Relaxed structures: La2PdCuSb4

Shear strain was applied to La2PdCuSb4 between [110] and [001]. The strain is the decrease of the right angle between them, in hundredths of a radian. Only the atoms relaxed in the strained cells.

La2PdCuSb4 (P-4m2), +1.5% shear strain between [110] and [001], relaxed in PBEsol (VASP):
{"group": "C2", "cell": {"a": 6.245, "b": 6.245, "c": 10.012, "beta": 90.86}, "sites": [["Cu", "2b", 0, 0.0067, 0.5], ["La", "4c", 0.25, 0.2502, 0.7453], ["Pd", "2b", 0, 0.4925, 0.5], ["Sb", "2a", 0, 0.0018, 0], ["Sb", "2a", 0, 0.4976, 0], ["Sb", "4c", 0.2464, 0.7505, 0.6488]]}

La2PdCuSb4 (P-4m2), +3% shear strain between [110] and [001], relaxed in PBEsol (VASP):
{"group": "C2", "cell": {"a": 6.246, "b": 6.245, "c": 10.013, "beta": 91.72}, "sites": [["Cu", "2b", 0, 0.0127, 0.5], ["La", "4c", 0.2497, 0.7504, 0.2547], ["Pd", "2b", 0, 0.4859, 0.5], ["Sb", "2a", 0, 0.0036, 0], ["Sb", "2a", 0, 0.4949, 0], ["Sb", "4c", 0.2435, 0.7511, 0.6486]]}

La2PdCuSb4 (P-4m2), +4.5% shear strain between [110] and [001], relaxed in PBEsol (VASP):
{"group": "C2", "cell": {"a": 6.246, "b": 6.245, "c": 10.014, "beta": 92.58}, "sites": [["Cu", "2b", 0, 0.0163, 0.5], ["La", "4c", 0.2485, 0.7506, 0.2547], ["Pd", "2b", 0, 0.4816, 0.5], ["Sb", "2a", 0, 0.0055, 0], ["Sb", "2a", 0, 0.4923, 0], ["Sb", "4c", 0.2424, 0.7516, 0.6484]]}
